Relaxed structures: BaCo2Ge2

In BaCo2Ge2, every Ba atom was replaced by Ca, Sr, Eu or Lu. Each began in the structure of BaCo2Ge2, and the atoms and the lattice relaxed within its symmetry.

BaCo2Ge2 (I4/mmm), relaxed in PBEsol+U (VASP):
{"group": "I4/mmm", "cell": {"a": 3.968, "c": 11.975}, "sites": [["Ba", "2a", 0, 0, 0], ["Co", "4d", 0, 0.5, 0.25], ["Ge", "4e", 0, 0, 0.3478]]}

BaCo2Ge2 (I4/mmm), relaxed in HSEsol (our DFT code):
{"group": "I4/mmm", "cell": {"a": 3.973, "c": 11.814}, "sites": [["Ba", "2a", 0, 0, 0], ["Co", "4d", 0, 0.5, 0.25], ["Ge", "4e", 0, 0, 0.3425]]}

BaCo2Ge2 (I4/mmm), relaxed in BLYP (SIESTA):
{"group": "I4/mmm", "cell": {"a": 4.093, "c": 12.472}, "sites": [["Ba", "2a", 0, 0, 0], ["Co", "4d", 0, 0.5, 0.25], ["Ge", "4e", 0, 0, 0.3458]]}

CaCo2Ge2 (I4/mmm), relaxed in PBEsol+U (VASP):
{"group": "I4/mmm", "cell": {"a": 3.918, "c": 10.243}, "sites": [["Ca", "2a", 0, 0, 0], ["Co", "4d", 0, 0.5, 0.25], ["Ge", "4e", 0, 0, 0.3689]]}

CaCo2Ge2 (I4/mmm), relaxed in HSEsol (our DFT code):
{"group": "I4/mmm", "cell": {"a": 3.917, "c": 10.03}, "sites": [["Ca", "2a", 0, 0, 0], ["Co", "4d", 0, 0.5, 0.25], ["Ge", "4e", 0, 0, 0.3655]]}

SrCo2Ge2 (I4/mmm), relaxed in PBEsol+U (VASP):
{"group": "I4/mmm", "cell": {"a": 3.978, "c": 10.743}, "sites": [["Co", "4d", 0, 0.5, 0.25], ["Ge", "4e", 0, 0, 0.3607], ["Sr", "2a", 0, 0, 0]]}

SrCo2Ge2 (I4/mmm), relaxed in HSEsol (our DFT code):
{"group": "I4/mmm", "cell": {"a": 3.972, "c": 10.553}, "sites": [["Co", "4d", 0, 0.5, 0.25], ["Ge", "4e", 0, 0, 0.3568], ["Sr", "2a", 0, 0, 0]]}

EuCo2Ge2 (I4/mmm), spin-polarized, relaxed in PBEsol (our DFT code):
{"group": "I4/mmm", "cell": {"a": 3.935, "c": 10.282}, "sites": [["Co", "4d", 0, 0.5, 0.25], ["Eu", "2a", 0, 0, 0], ["Ge", "4e", 0, 0, 0.3681]]}

EuCo2Ge2 (I4/mmm), spin-polarized, relaxed in PBEsol+U (VASP):
{"group": "I4/mmm", "cell": {"a": 3.954, "c": 10.523}, "sites": [["Co", "4d", 0, 0.5, 0.25], ["Eu", "2a", 0, 0, 0], ["Ge", "4e", 0, 0, 0.3645]]}

EuCo2Ge2 (I4/mmm), spin-polarized, relaxed in r2SCAN (our DFT code):
{"group": "I4/mmm", "cell": {"a": 3.968, "c": 10.46}, "sites": [["Co", "4d", 0, 0.5, 0.25], ["Eu", "2a", 0, 0, 0], ["Ge", "4e", 0, 0, 0.3647]]}

EuCo2Ge2 (I4/mmm), spin-polarized, relaxed in HSE06 (our DFT code):
{"group": "I4/mmm", "cell": {"a": 3.995, "c": 10.48}, "sites": [["Co", "4d", 0, 0.5, 0.25], ["Eu", "2a", 0, 0, 0], ["Ge", "4e", 0, 0, 0.3596]]}

EuCo2Ge2 (I4/mmm), spin-polarized, relaxed in HSEsol (our DFT code):
{"group": "I4/mmm", "cell": {"a": 3.95, "c": 10.341}, "sites": [["Co", "4d", 0, 0.5, 0.25], ["Eu", "2a", 0, 0, 0], ["Ge", "4e", 0, 0, 0.3608]]}

LuCo2Ge2 (I4/mmm), relaxed in PBEsol (our DFT code):
{"group": "I4/mmm", "cell": {"a": 3.861, "c": 9.942}, "sites": [["Co", "4d", 0, 0.5, 0.25], ["Ge", "4e", 0, 0, 0.3745], ["Lu", "2a", 0, 0, 0]]}

LuCo2Ge2 (I4/mmm), relaxed in PBEsol+U (VASP):
{"group": "I4/mmm", "cell": {"a": 3.868, "c": 9.973}, "sites": [["Co", "4d", 0, 0.5, 0.25], ["Ge", "4e", 0, 0, 0.374], ["Lu", "2a", 0, 0, 0]]}

LuCo2Ge2 (I4/mmm), relaxed in BLYP (SIESTA):
{"group": "I4/mmm", "cell": {"a": 3.984, "c": 10.14}, "sites": [["Co", "4d", 0, 0.5, 0.25], ["Ge", "4e", 0, 0, 0.3737], ["Lu", "2a", 0, 0, 0]]}

CaCo2Ge2 (I4/mmm), held on the lattice of BaCo2Ge2, relaxed in PBEsol (our DFT code):
{"group": "I4/mmm", "cell": {"a": 3.963, "c": 11.972}, "sites": [["Ca", "2a", 0, 0, 0], ["Co", "4d", 0, 0.5, 0.25], ["Ge", "4e", 0, 0, 0.3533]]}

CaCo2Ge2 (I4/mmm), held on the lattice of BaCo2Ge2, relaxed in PBEsol+U (VASP):
{"group": "I4/mmm", "cell": {"a": 3.968, "c": 11.975}, "sites": [["Ca", "2a", 0, 0, 0], ["Co", "4d", 0, 0.5, 0.25], ["Ge", "4e", 0, 0, 0.3534]]}

CaCo2Ge2 (I4/mmm), held on the lattice of BaCo2Ge2, relaxed in r2SCAN (our DFT code):
{"group": "I4/mmm", "cell": {"a": 3.984, "c": 12.332}, "sites": [["Ca", "2a", 0, 0, 0], ["Co", "4d", 0, 0.5, 0.25], ["Ge", "4e", 0, 0, 0.3492]]}

CaCo2Ge2 (I4/mmm), held on the lattice of BaCo2Ge2, relaxed in HSE06 (our DFT code):
{"group": "I4/mmm", "cell": {"a": 4.02, "c": 11.946}, "sites": [["Ca", "2a", 0, 0, 0], ["Co", "4d", 0, 0.5, 0.25], ["Ge", "4e", 0, 0, 0.3467]]}

CaCo2Ge2 (I4/mmm), held on the lattice of BaCo2Ge2, relaxed in HSEsol (our DFT code):
{"group": "I4/mmm", "cell": {"a": 3.973, "c": 11.814}, "sites": [["Ca", "2a", 0, 0, 0], ["Co", "4d", 0, 0.5, 0.25], ["Ge", "4e", 0, 0, 0.3476]]}
